Relaxed structures: Co3GaAl2

In Co3GaAl2, one Ga atom in 4 was replaced by Cu, Hg or Pb. All runs used one cell of 24 atoms, in which the atoms and the lattice relaxed.

Co3GaAl2 (P4/mmm), relaxed in HSE06:
{"group": "P4/mmm", "cell": {"a": 2.82, "c": 8.45}, "sites": [["Al", "2h", 0.5, 0.5, 0.1655], ["Co", "1a", 0, 0, 0], ["Co", "2g", 0, 0, 0.3314], ["Ga", "1d", 0.5, 0.5, 0.5]]}

Cu substituting for Ga in Co3GaAl2 (P4/mmm), 1 in 4, relaxed in r2SCAN:
{"group": "I4/mmm", "cell": {"a": 5.651, "c": 16.935}, "sites": [["Al", "4e", 0, 0, 0.1669], ["Al", "4e", 0, 0, 0.3353], ["Al", "8g", 0, 0.5, 0.1668], ["Co", "8f", 0.25, 0.25, 0.25], ["Co", "16m", 0.2485, 0.2485, 0.0839], ["Cu", "2b", 0, 0, 0.5], ["Ga", "2a", 0, 0, 0], ["Ga", "4c", 0, 0.5, 0]]}

Cu substituting for Ga in Co3GaAl2 (P4/mmm), 1 in 4, relaxed in PBEsol:
{"group": "I4/mmm", "cell": {"a": 5.649, "c": 16.907}, "sites": [["Al", "4e", 0, 0, 0.1668], ["Al", "4e", 0, 0, 0.3354], ["Al", "8g", 0, 0.5, 0.1668], ["Co", "8f", 0.25, 0.25, 0.25], ["Co", "16m", 0.2489, 0.2489, 0.0835], ["Cu", "2b", 0, 0, 0.5], ["Ga", "2a", 0, 0, 0], ["Ga", "4c", 0, 0.5, 0]]}

Cu substituting for Ga in Co3GaAl2 (P4/mmm), 1 in 4, relaxed in HSE06:
{"group": "I4/mmm", "cell": {"a": 5.629, "c": 16.905}, "sites": [["Al", "4e", 0, 0, 0.1674], ["Al", "4e", 0, 0, 0.336], ["Al", "8g", 0, 0.5, 0.1668], ["Co", "8f", 0.25, 0.25, 0.25], ["Co", "16m", 0.247, 0.247, 0.0854], ["Cu", "2b", 0, 0, 0.5], ["Ga", "2a", 0, 0, 0], ["Ga", "4c", 0, 0.5, 0]]}

Hg substituting for Ga in Co3GaAl2 (P4/mmm), 1 in 4, relaxed in r2SCAN:
{"group": "I4/mmm", "cell": {"a": 5.708, "c": 17.164}, "sites": [["Al", "4e", 0, 0, 0.1695], ["Al", "4e", 0, 0, 0.3326], ["Al", "8g", 0, 0.5, 0.168], ["Co", "8f", 0.25, 0.25, 0.25], ["Co", "16m", 0.2418, 0.2418, 0.0871], ["Ga", "2a", 0, 0, 0], ["Ga", "4c", 0, 0.5, 0], ["Hg", "2b", 0, 0, 0.5]]}

Hg substituting for Ga in Co3GaAl2 (P4/mmm), 1 in 4, relaxed in PBEsol:
{"group": "I4/mmm", "cell": {"a": 5.703, "c": 17.136}, "sites": [["Al", "4e", 0, 0, 0.1696], ["Al", "4e", 0, 0, 0.3329], ["Al", "8g", 0, 0.5, 0.168], ["Co", "8f", 0.25, 0.25, 0.25], ["Co", "16m", 0.2418, 0.2418, 0.0867], ["Ga", "2a", 0, 0, 0], ["Ga", "4c", 0, 0.5, 0], ["Hg", "2b", 0, 0, 0.5]]}

Hg substituting for Ga in Co3GaAl2 (P4/mmm), 1 in 4, relaxed in HSE06:
{"group": "I4/mmm", "cell": {"a": 5.686, "c": 17.11}, "sites": [["Al", "4e", 0, 0, 0.1696], ["Al", "4e", 0, 0, 0.3327], ["Al", "8g", 0, 0.5, 0.1681], ["Co", "8f", 0.25, 0.25, 0.25], ["Co", "16m", 0.2416, 0.2416, 0.0883], ["Ga", "2a", 0, 0, 0], ["Ga", "4c", 0, 0.5, 0], ["Hg", "2b", 0, 0, 0.5]]}

Pb substituting for Ga in Co3GaAl2 (P4/mmm), 1 in 4, spin-polarized, relaxed in r2SCAN:
{"group": "I4/mmm", "cell": {"a": 5.727, "c": 17.379}, "sites": [["Al", "4e", 0, 0, 0.1692], ["Al", "4e", 0, 0, 0.3306], ["Al", "8g", 0, 0.5, 0.1678], ["Co", "8f", 0.25, 0.25, 0.25], ["Co", "16m", 0.2431, 0.2431, 0.0875], ["Ga", "2a", 0, 0, 0], ["Ga", "4c", 0, 0.5, 0], ["Pb", "2b", 0, 0, 0.5]]}

Pb substituting for Ga in Co3GaAl2 (P4/mmm), 1 in 4, spin-polarized, relaxed in PBEsol:
{"group": "I4/mmm", "cell": {"a": 5.718, "c": 17.243}, "sites": [["Al", "4e", 0, 0, 0.1696], ["Al", "4e", 0, 0, 0.3303], ["Al", "8g", 0, 0.5, 0.1682], ["Co", "8f", 0.25, 0.25, 0.25], ["Co", "16m", 0.2428, 0.2428, 0.0866], ["Ga", "2a", 0, 0, 0], ["Ga", "4c", 0, 0.5, 0], ["Pb", "2b", 0, 0, 0.5]]}
